Relaxed structures: Ni2Cu2Sn3

In Ni2Cu2Sn3, every Cu atom was replaced by Pd, Ag or Au. Each began in the structure of Ni2Cu2Sn3, and the atoms and the lattice relaxed within its symmetry.

Ni2Cu2Sn3 (Amm2), relaxed in LDA (VASP):
{"group": "Amm2", "cell": {"a": 3.726, "b": 3.756, "c": 16.134}, "sites": [["Cu", "2a", 0, 0, 0.1452], ["Cu", "2b", 0.5, 0, 0.2628], ["Ni", "2a", 0, 0, 0.3731], ["Ni", "2b", 0.5, 0, 0.8725], ["Sn", "2a", 0, 0, 0.7639], ["Sn", "2a", 0, 0, 0.98], ["Sn", "2b", 0.5, 0, 0.6025]]}

Ni2Cu2Sn3 (Amm2), relaxed in vdW-DF2 (VASP):
{"group": "Amm2", "cell": {"a": 3.996, "b": 3.991, "c": 17.44}, "sites": [["Cu", "2a", 0, 0, 0.8587], ["Cu", "2b", 0.5, 0, 0.7276], ["Ni", "2a", 0, 0, 0.6277], ["Ni", "2b", 0.5, 0, 0.1287], ["Sn", "2a", 0, 0, 0.0258], ["Sn", "2a", 0, 0, 0.2371], ["Sn", "2b", 0.5, 0, 0.3944]]}

Ni2Cu2Sn3 (Amm2), relaxed in r2SCAN (our DFT code):
{"group": "Amm2", "cell": {"a": 3.798, "b": 3.81, "c": 16.321}, "sites": [["Cu", "2a", 0, 0, 0.144], ["Cu", "2b", 0.5, 0, 0.2621], ["Ni", "2a", 0, 0, 0.3727], ["Ni", "2b", 0.5, 0, 0.8722], ["Sn", "2a", 0, 0, 0.7641], ["Sn", "2a", 0, 0, 0.9791], ["Sn", "2b", 0.5, 0, 0.606]]}

Ni2Cu2Sn3 (Amm2), relaxed in HSE06 (our DFT code):
{"group": "Amm2", "cell": {"a": 3.821, "b": 3.827, "c": 16.244}, "sites": [["Cu", "2a", 0, 0, 0.1444], ["Cu", "2b", 0.5, 0, 0.26], ["Ni", "2a", 0, 0, 0.3737], ["Ni", "2b", 0.5, 0, 0.8732], ["Sn", "2a", 0, 0, 0.766], ["Sn", "2a", 0, 0, 0.9794], ["Sn", "2b", 0.5, 0, 0.6033]]}

Ni2Pd2Sn3 (Amm2), unstable to distortion according to a learned potential, relaxed in LDA (VASP):
{"group": "Amm2", "cell": {"a": 3.862, "b": 3.651, "c": 16.85}, "sites": [["Ni", "2a", 0, 0, 0.6251], ["Ni", "2b", 0.5, 0, 0.1218], ["Pd", "2a", 0, 0, 0.8631], ["Pd", "2b", 0.5, 0, 0.7424], ["Sn", "2a", 0, 0, 0.0226], ["Sn", "2a", 0, 0, 0.2303], ["Sn", "2b", 0.5, 0, 0.3948]]}

Ni2Pd2Sn3 (Amm2), unstable to distortion according to a learned potential, relaxed in vdW-DF2 (VASP) (doubtful: it relaxed to a cell whose proportions differ from the given one's by over 8%):
{"group": "Amm2", "cell": {"a": 3.941, "b": 3.952, "c": 18.867}, "sites": [["Ni", "2a", 0, 0, 0.3788], ["Ni", "2b", 0.5, 0, 0.8786], ["Pd", "2a", 0, 0, 0.1191], ["Pd", "2b", 0.5, 0, 0.2464], ["Sn", "2a", 0, 0, 0.7808], ["Sn", "2a", 0, 0, 0.9729], ["Sn", "2b", 0.5, 0, 0.6235]]}

Ni2Pd2Sn3 (Amm2), unstable to distortion according to a learned potential, relaxed in r2SCAN (our DFT code):
{"group": "Amm2", "cell": {"a": 3.908, "b": 3.728, "c": 17.133}, "sites": [["Ni", "2a", 0, 0, 0.625], ["Ni", "2b", 0.5, 0, 0.1226], ["Pd", "2a", 0, 0, 0.8666], ["Pd", "2b", 0.5, 0, 0.7442], ["Sn", "2a", 0, 0, 0.0241], ["Sn", "2a", 0, 0, 0.2289], ["Sn", "2b", 0.5, 0, 0.3885]]}

Ni2Ag2Sn3 (Amm2), unstable to distortion according to a learned potential, relaxed in LDA (VASP):
{"group": "Amm2", "cell": {"a": 3.883, "b": 3.924, "c": 16.59}, "sites": [["Ag", "2a", 0, 0, 0.1425], ["Ag", "2b", 0.5, 0, 0.2656], ["Ni", "2a", 0, 0, 0.3776], ["Ni", "2b", 0.5, 0, 0.8772], ["Sn", "2a", 0, 0, 0.7727], ["Sn", "2a", 0, 0, 0.9756], ["Sn", "2b", 0.5, 0, 0.5889]]}

Ni2Ag2Sn3 (Amm2), unstable to distortion according to a learned potential, relaxed in vdW-DF2 (VASP):
{"group": "Amm2", "cell": {"a": 4.161, "b": 4.207, "c": 17.977}, "sites": [["Ag", "2a", 0, 0, 0.1391], ["Ag", "2b", 0.5, 0, 0.267], ["Ni", "2a", 0, 0, 0.3769], ["Ni", "2b", 0.5, 0, 0.876], ["Sn", "2a", 0, 0, 0.7746], ["Sn", "2a", 0, 0, 0.9699], ["Sn", "2b", 0.5, 0, 0.5965]]}

Ni2Ag2Sn3 (Amm2), unstable to distortion according to a learned potential, relaxed in r2SCAN (our DFT code):
{"group": "Amm2", "cell": {"a": 3.964, "b": 3.998, "c": 16.833}, "sites": [["Ag", "2a", 0, 0, 0.1423], ["Ag", "2b", 0.5, 0, 0.2662], ["Ni", "2a", 0, 0, 0.378], ["Ni", "2b", 0.5, 0, 0.8775], ["Sn", "2a", 0, 0, 0.7742], ["Sn", "2a", 0, 0, 0.9749], ["Sn", "2b", 0.5, 0, 0.5868]]}

Ni2Au2Sn3 (Amm2), unstable to distortion according to a learned potential, relaxed in LDA (VASP):
{"group": "Amm2", "cell": {"a": 3.892, "b": 3.941, "c": 16.62}, "sites": [["Au", "2a", 0, 0, 0.1403], ["Au", "2b", 0.5, 0, 0.2691], ["Ni", "2a", 0, 0, 0.3787], ["Ni", "2b", 0.5, 0, 0.8778], ["Sn", "2a", 0, 0, 0.7706], ["Sn", "2a", 0, 0, 0.9749], ["Sn", "2b", 0.5, 0, 0.5886]]}

Ni2Au2Sn3 (Amm2), unstable to distortion according to a learned potential, relaxed in r2SCAN (our DFT code):
{"group": "Amm2", "cell": {"a": 3.959, "b": 3.997, "c": 16.88}, "sites": [["Au", "2a", 0, 0, 0.1389], ["Au", "2b", 0.5, 0, 0.2697], ["Ni", "2a", 0, 0, 0.3788], ["Ni", "2b", 0.5, 0, 0.8775], ["Sn", "2a", 0, 0, 0.7706], ["Sn", "2a", 0, 0, 0.974], ["Sn", "2b", 0.5, 0, 0.5905]]}

Ni2Au2Sn3 (Amm2), unstable to distortion according to a learned potential, relaxed in HSE06 (our DFT code):
{"group": "Amm2", "cell": {"a": 3.96, "b": 3.995, "c": 16.755}, "sites": [["Au", "2a", 0, 0, 0.1398], ["Au", "2b", 0.5, 0, 0.2661], ["Ni", "2a", 0, 0, 0.3794], ["Ni", "2b", 0.5, 0, 0.8789], ["Sn", "2a", 0, 0, 0.7734], ["Sn", "2a", 0, 0, 0.9753], ["Sn", "2b", 0.5, 0, 0.5871]]}

Ni2Pd2Sn3 (Amm2), held on the lattice of Ni2Cu2Sn3, relaxed in PBEsol (our DFT code):
{"group": "Amm2", "cell": {"a": 3.758, "b": 3.79, "c": 16.258}, "sites": [["Ni", "2a", 0, 0, 0.3769], ["Ni", "2b", 0.5, 0, 0.878], ["Pd", "2a", 0, 0, 0.139], ["Pd", "2b", 0.5, 0, 0.2612], ["Sn", "2a", 0, 0, 0.767], ["Sn", "2a", 0, 0, 0.9791], ["Sn", "2b", 0.5, 0, 0.5988]]}

Ni2Pd2Sn3 (Amm2), held on the lattice of Ni2Cu2Sn3, relaxed in LDA (VASP):
{"group": "Amm2", "cell": {"a": 3.726, "b": 3.756, "c": 16.134}, "sites": [["Ni", "2a", 0, 0, 0.377], ["Ni", "2b", 0.5, 0, 0.8782], ["Pd", "2a", 0, 0, 0.1387], ["Pd", "2b", 0.5, 0, 0.261], ["Sn", "2a", 0, 0, 0.7675], ["Sn", "2a", 0, 0, 0.9788], ["Sn", "2b", 0.5, 0, 0.5988]]}

Ni2Pd2Sn3 (Amm2), held on the lattice of Ni2Cu2Sn3, relaxed in vdW-DF2 (VASP):
{"group": "Amm2", "cell": {"a": 3.997, "b": 3.992, "c": 17.437}, "sites": [["Ni", "2a", 0, 0, 0.6231], ["Ni", "2b", 0.5, 0, 0.1224], ["Pd", "2a", 0, 0, 0.8656], ["Pd", "2b", 0.5, 0, 0.74], ["Sn", "2a", 0, 0, 0.025], ["Sn", "2a", 0, 0, 0.2306], ["Sn", "2b", 0.5, 0, 0.3933]]}

Ni2Pd2Sn3 (Amm2), held on the lattice of Ni2Cu2Sn3, relaxed in r2SCAN (our DFT code):
{"group": "Amm2", "cell": {"a": 3.798, "b": 3.81, "c": 16.32}, "sites": [["Ni", "2a", 0, 0, 0.3765], ["Ni", "2b", 0.5, 0, 0.8778], ["Pd", "2a", 0, 0, 0.1374], ["Pd", "2b", 0.5, 0, 0.2601], ["Sn", "2a", 0, 0, 0.7679], ["Sn", "2a", 0, 0, 0.9779], ["Sn", "2b", 0.5, 0, 0.6025]]}
